Relaxed structures: WMo2C3

Films of WMo2C3 with (11-20) faces were cut to different thicknesses. Each has the bulk's composition, and bare surfaces. The in-plane lattice was held at the bulk's, and all atoms relaxed.

The (11-20) surface of WMo2C3 (P-6m2), 4.3 Å film, relaxed in LDA:
18
Lattice="8.3978 0 0 0 4.9867 0 0 0 15.879" pbc="T T F"
C 1.412 0.922 6.648
C 6.986 0.922 6.648
W 0 2.369 6.613
Mo 2.798 2.397 6.601
Mo 5.6 2.397 6.601
C 4.199 0.955 6.671
C 1.397 3.343 7.94
C 7.001 3.343 7.94
C 4.199 3.351 7.94
W 0 4.969 7.94
Mo 2.803 4.973 7.94
Mo 5.595 4.973 7.94
C 1.412 0.922 9.231
C 6.986 0.922 9.231
C 4.199 0.955 9.208
W 0 2.369 9.266
Mo 2.798 2.397 9.278
Mo 5.6 2.397 9.278

The (11-20) surface of WMo2C3 (P-6m2), 5.8 Å film, relaxed in LDA:
24
Lattice="8.3978 0 0 0 4.9867 0 0 0 17.3186" pbc="T T F"
W 0 2.38 6.616
Mo 2.796 2.39 6.603
Mo 5.602 2.39 6.603
C 1.406 0.937 6.664
C 6.991 0.937 6.664
C 4.199 0.952 6.669
C 1.4 3.329 7.926
C 4.199 3.333 7.926
C 6.998 3.329 7.926
W 0 4.975 7.93
Mo 2.804 4.977 7.94
Mo 5.594 4.977 7.94
C 1.4 0.836 9.392
C 4.199 0.84 9.392
C 6.998 0.836 9.392
W 0 2.481 9.389
Mo 2.804 2.484 9.379
Mo 5.594 2.484 9.379
C 4.199 3.445 10.65
C 1.406 3.43 10.654
C 6.991 3.43 10.654
W 0 4.873 10.702
Mo 2.796 4.883 10.715
Mo 5.602 4.883 10.715

The (11-20) surface of WMo2C3 (P-6m2), 7.2 Å film, relaxed in LDA:
30
Lattice="8.3978 0 0 0 4.9867 0 0 0 18.7581" pbc="T T F"
W 0 2.392 6.607
Mo 2.798 2.404 6.593
Mo 5.6 2.404 6.593
C 1.408 0.947 6.667
C 6.99 0.947 6.667
C 4.199 0.961 6.672
C 1.401 3.325 7.933
C 4.199 3.328 7.932
C 6.997 3.325 7.933
W 0 4.973 7.935
Mo 2.804 4.973 7.947
Mo 5.594 4.973 7.947
C 1.398 0.813 9.379
C 4.199 0.817 9.379
C 6.999 0.813 9.379
W 0 2.478 9.379
Mo 2.805 2.48 9.379
Mo 5.593 2.48 9.379
C 1.401 3.325 10.825
C 4.199 3.328 10.826
C 6.997 3.325 10.825
W 0 4.973 10.823
Mo 2.804 4.973 10.811
Mo 5.594 4.973 10.811
C 1.408 0.947 12.091
C 6.99 0.947 12.091
C 4.199 0.961 12.086
W 0 2.392 12.151
Mo 2.798 2.404 12.165
Mo 5.6 2.404 12.165

The (11-20) surface of WMo2C3 (P-6m2), 8.6 Å film, relaxed in LDA:
36
Lattice="8.3978 0 0 0 4.9867 0 0 0 20.1976" pbc="T T F"
W 0 2.397 6.604
Mo 2.796 2.409 6.588
Mo 5.602 2.409 6.588
C 1.407 0.956 6.668
C 4.199 0.969 6.67
C 6.991 0.956 6.668
C 1.403 3.325 7.943
C 4.199 3.325 7.943
C 6.995 3.325 7.943
W 0 4.975 7.932
Mo 2.805 4.976 7.94
Mo 5.593 4.976 7.94
C 1.401 0.815 9.38
C 4.199 0.817 9.379
C 6.997 0.815 9.38
W 0 2.478 9.386
Mo 2.803 2.478 9.386
Mo 5.595 2.478 9.386
C 1.401 3.309 10.817
C 4.199 3.31 10.819
C 6.997 3.309 10.817
W 0 4.971 10.812
Mo 2.803 4.971 10.812
Mo 5.595 4.971 10.812
C 1.403 0.831 12.254
C 4.199 0.832 12.255
C 6.995 0.831 12.254
W 0 2.482 12.265
Mo 2.805 2.483 12.258
Mo 5.593 2.483 12.258
C 1.407 3.449 13.529
C 6.991 3.449 13.529
C 4.199 3.463 13.528
W 0 4.89 13.593
Mo 2.796 4.903 13.609
Mo 5.602 4.903 13.609
